Crystal record: Hf2N2Se (P63/mmc)

This crystal was built from Hf2N2S (P63/mmc) by replacing S by Se.

Method
The geometry is from r2SCAN (our DFT code, 500 eV cutoff) under symmetry constraints. Single-point runs followed with the hybrid HSE06 (our DFT code).

Computing times, on virtual CPUs of a shared AMD EPYC server
Method | k-points | One run
r2SCAN (our DFT code) | 11×11×3 | 55 s on 1 CPU
r2SCAN+rVV10 (VASP) | 11×11×3 | not given
TASK (VASP) | 11×11×3 | not given
HISS (our DFT code) | 6×6×2 | 58 s on 2 CPUs
HSE06 (our DFT code) | 10×10×3 | 40 s on 8 CPUs
One run is the wall time to compute the 10-atom cell from scratch, at fixed geometry with those k-points, plus any analysis of its bands, orbitals and charges, which differs between methods.

For the thermal conductivity, force constants were fitted to randomly displaced supercells, with k-meshes of their own, for the phonons' Boltzmann equation with three-phonon, four-phonon and isotope scattering. The crystal is perfect, ordered and at its 0 K volume, and conduction and scattering by electrons are left out. With r2SCAN or PBEsol, half of about 90 measured crystals came within a fifth and nine in ten within a factor of 2, not counting the softest and most anharmonic, for which no value is given. A learned potential lacks long-range dipole forces, and is typically 10 to 25% from DFT.

Structure
The crystal is hexagonal (P63/mmc). Its primitive cell in JSON:
{"lattice_angstrom": [[3.6159, 0.0, 0.0], [-1.808, 3.1315, 0.0], [0.0, 0.0, 13.1844]], "species": ["N", "N", "N", "N", "Se", "Se", "Hf", "Hf", "Hf", "Hf"], "fractional": [[0.3333, 0.6667, 0.5659], [0.6667, 0.3333, 0.4341], [0.6667, 0.3333, 0.0659], [0.3333, 0.6667, 0.9341], [0.0, 0.0, 0.25], [0.0, 0.0, 0.75], [0.3333, 0.6667, 0.0981], [0.6667, 0.3333, 0.9019], [0.6667, 0.3333, 0.5981], [0.3333, 0.6667, 0.4019]]}

Stability
At 0 K, r2SCAN finds no imaginary vibration at the zone centre.

Properties
Property | Method and value
Band gap (eV) | r2SCAN gives 0.95, HSE06 gives 1.47
Formation energy (eV/atom) | r2SCAN gives −1.895
Volume per atom (Å³) | r2SCAN gives 14.93
Mean lattice thermal conductivity at 300 K (W/(m K)) | r2SCAN gives 17.1

In r2SCAN the gap is indirect; the valence edge is mainly N p and Se p; the conduction edge is mainly Hf d. All-electron LDA in the program FLEUR disagrees on the band gap, giving 0.51 eV. The hybrid HISS in our DFT code disagrees on the band gap, giving 1.90 eV.